Relaxed structures: AlB7N6P2

In AlB7N6P2 at 1.5 GPa, every Al atom was replaced by Ga or In. Each began in the structure of AlB7N6P2, and the atoms and the lattice relaxed at 1.5 GPa within its symmetry.

GaB7N6P2 (Cm), at 1.5 GPa, relaxed in PBE+D3(BJ) (VASP):
{"group": "Cm", "cell": {"a": 25.776, "b": 2.725, "c": 4.791, "beta": 94.99}, "sites": [["B", "2a", 0.0039, 0, 0.0399], ["B", "2a", 0.1226, 0.5, 0.955], ["B", "2a", 0.1235, 0, 0.456], ["B", "2a", 0.2421, 0.5, 0.6467], ["B", "2a", 0.2434, 0, 0.2227], ["B", "2a", 0.3818, 0, 0.7804], ["B", "2a", 0.3856, 0.5, 0.2072], ["Ga", "2a", 0.0014, 0.5, 0.5408], ["N", "2a", 0.0102, 0.5, 0.913], ["N", "2a", 0.1227, 0.5, 0.2905], ["N", "2a", 0.1229, 0, 0.789], ["N", "2a", 0.237, 0, 0.5152], ["N", "2a", 0.3881, 0, 0.0775], ["N", "2a", 0.4896, 0.5, 0.3137], ["P", "2a", 0.2629, 0.5, 0.024], ["P", "2a", 0.362, 0.5, 0.5618]]}

InB7N6P2 (Cm), at 1.5 GPa, relaxed in PBE+D3(BJ) (VASP):
{"group": "Cm", "cell": {"a": 27.821, "b": 2.691, "c": 4.487, "beta": 94.62}, "sites": [["B", "2a", 0.01, 0, 0.1357], ["B", "2a", 0.1225, 0.5, 0.1093], ["B", "2a", 0.124, 0, 0.6133], ["B", "2a", 0.2316, 0.5, 0.5125], ["B", "2a", 0.2396, 0, 0.0761], ["B", "2a", 0.3788, 0, 0.6833], ["B", "2a", 0.4155, 0.5, 0.1489], ["In", "2a", 0.4753, 0, 0.6731], ["N", "2a", 0.0291, 0.5, 0.0494], ["N", "2a", 0.1235, 0.5, 0.4471], ["N", "2a", 0.1254, 0, 0.9457], ["N", "2a", 0.2256, 0, 0.3704], ["N", "2a", 0.4068, 0, 0.9629], ["N", "2a", 0.466, 0.5, 0.3068], ["P", "2a", 0.2678, 0.5, 0.881], ["P", "2a", 0.3583, 0.5, 0.4178]]}
